Relaxed structures: Zr2WTiSi4

A uniaxial stress strained Zr2WTiSi4 along [100]. Positive strain is tensile. Indices refer to the conventional cell of the ordered crystal (Pm). The atoms and the rest of the lattice relaxed, so that the only stress is the imposed one.

Zr2WTiSi4 (Pm), relaxed in r2SCAN (VASP):
{"group": "Pm", "cell": {"a": 5.117, "b": 3.742, "c": 6.659, "beta": 92.04}, "sites": [["Si", "1a", 0.1353, 0, 0.5481], ["Si", "1a", 0.3481, 0, 0.037], ["Si", "1b", 0.646, 0.5, 0.9664], ["Si", "1b", 0.8661, 0.5, 0.4489], ["Ti", "1b", 0.1311, 0.5, 0.8238], ["W", "1a", 0.8738, 0, 0.1754], ["Zr", "1a", 0.6306, 0, 0.6785], ["Zr", "1b", 0.3691, 0.5, 0.322]]}

Zr2WTiSi4 (Pm), -0.8% uniaxial strain along [100], relaxed in r2SCAN (VASP):
{"group": "Pm", "cell": {"a": 5.077, "b": 3.748, "c": 6.676, "beta": 92.04}, "sites": [["Si", "1a", 0.1355, 0, 0.5474], ["Si", "1a", 0.3483, 0, 0.0369], ["Si", "1b", 0.6463, 0.5, 0.9664], ["Si", "1b", 0.8656, 0.5, 0.4497], ["Ti", "1b", 0.1313, 0.5, 0.8229], ["W", "1a", 0.8734, 0, 0.1761], ["Zr", "1a", 0.6309, 0, 0.6795], ["Zr", "1b", 0.3687, 0.5, 0.3212]]}

Zr2WTiSi4 (Pm), -0.8% uniaxial strain along [100], relaxed in LDA (GPAW):
{"group": "Pm", "cell": {"a": 5.024, "b": 3.708, "c": 6.57, "beta": 91.98}, "sites": [["Si", "1a", 0.138, 0, 0.5493], ["Si", "1a", 0.3461, 0, 0.0365], ["Si", "1b", 0.6478, 0.5, 0.9651], ["Si", "1b", 0.8641, 0.5, 0.4495], ["Ti", "1b", 0.1305, 0.5, 0.8233], ["W", "1a", 0.8732, 0, 0.1758], ["Zr", "1a", 0.6322, 0, 0.6789], ["Zr", "1b", 0.3682, 0.5, 0.3215]]}

Zr2WTiSi4 (Pm), -1.6% uniaxial strain along [100], relaxed in r2SCAN (VASP):
{"group": "Pm", "cell": {"a": 5.036, "b": 3.757, "c": 6.69, "beta": 92.03}, "sites": [["Si", "1a", 0.1357, 0, 0.5466], ["Si", "1a", 0.3484, 0, 0.0368], ["Si", "1b", 0.6467, 0.5, 0.9665], ["Si", "1b", 0.8652, 0.5, 0.4505], ["Ti", "1b", 0.1314, 0.5, 0.822], ["W", "1a", 0.873, 0, 0.1768], ["Zr", "1a", 0.6314, 0, 0.6805], ["Zr", "1b", 0.3681, 0.5, 0.3203]]}

Zr2WTiSi4 (Pm), -1.6% uniaxial strain along [100], relaxed in LDA (GPAW):
{"group": "Pm", "cell": {"a": 4.984, "b": 3.718, "c": 6.584, "beta": 91.98}, "sites": [["Si", "1a", 0.1383, 0, 0.5485], ["Si", "1a", 0.3462, 0, 0.0363], ["Si", "1b", 0.6481, 0.5, 0.9653], ["Si", "1b", 0.8636, 0.5, 0.4504], ["Ti", "1b", 0.1308, 0.5, 0.8224], ["W", "1a", 0.8726, 0, 0.1766], ["Zr", "1a", 0.6328, 0, 0.68], ["Zr", "1b", 0.3675, 0.5, 0.3205]]}

Zr2WTiSi4 (Pm), -2.4% uniaxial strain along [100], relaxed in r2SCAN (VASP):
{"group": "Pm", "cell": {"a": 4.995, "b": 3.766, "c": 6.705, "beta": 92.04}, "sites": [["Si", "1a", 0.136, 0, 0.5456], ["Si", "1a", 0.3484, 0, 0.0366], ["Si", "1b", 0.6471, 0.5, 0.9668], ["Si", "1b", 0.8647, 0.5, 0.4514], ["Ti", "1b", 0.1317, 0.5, 0.8211], ["W", "1a", 0.8726, 0, 0.1776], ["Zr", "1a", 0.6319, 0, 0.6816], ["Zr", "1b", 0.3675, 0.5, 0.3193]]}

Zr2WTiSi4 (Pm), -2.4% uniaxial strain along [100], relaxed in LDA (GPAW):
{"group": "Pm", "cell": {"a": 4.943, "b": 3.728, "c": 6.598, "beta": 91.99}, "sites": [["Si", "1a", 0.1387, 0, 0.5475], ["Si", "1a", 0.3462, 0, 0.0361], ["Si", "1b", 0.6486, 0.5, 0.9656], ["Si", "1b", 0.8631, 0.5, 0.4513], ["Ti", "1b", 0.1312, 0.5, 0.8214], ["W", "1a", 0.8721, 0, 0.1774], ["Zr", "1a", 0.6334, 0, 0.6812], ["Zr", "1b", 0.3668, 0.5, 0.3195]]}

Zr2WTiSi4 (Pm), -2.4% uniaxial strain along [100], other dimensions held, relaxed in r2SCAN (VASP):
{"group": "Pm", "cell": {"a": 4.995, "b": 3.739, "c": 6.661, "beta": 92.0}, "sites": [["Si", "1a", 0.1363, 0, 0.5465], ["Si", "1a", 0.3484, 0, 0.0364], ["Si", "1b", 0.6464, 0.5, 0.9663], ["Si", "1b", 0.8651, 0.5, 0.4513], ["Ti", "1b", 0.1311, 0.5, 0.8217], ["W", "1a", 0.8729, 0, 0.1771], ["Zr", "1a", 0.6317, 0, 0.6808], ["Zr", "1b", 0.3681, 0.5, 0.3199]]}

Zr2WTiSi4 (Pm), -2.4% uniaxial strain along [100], other dimensions held, relaxed in LDA (GPAW):
{"group": "Pm", "cell": {"a": 4.943, "b": 3.699, "c": 6.558, "beta": 91.94}, "sites": [["Si", "1a", 0.1388, 0, 0.5483], ["Si", "1a", 0.3462, 0, 0.0358], ["Si", "1b", 0.6481, 0.5, 0.9651], ["Si", "1b", 0.8634, 0.5, 0.4513], ["Ti", "1b", 0.1307, 0.5, 0.8219], ["W", "1a", 0.8725, 0, 0.1771], ["Zr", "1a", 0.633, 0, 0.6804], ["Zr", "1b", 0.3674, 0.5, 0.3201]]}
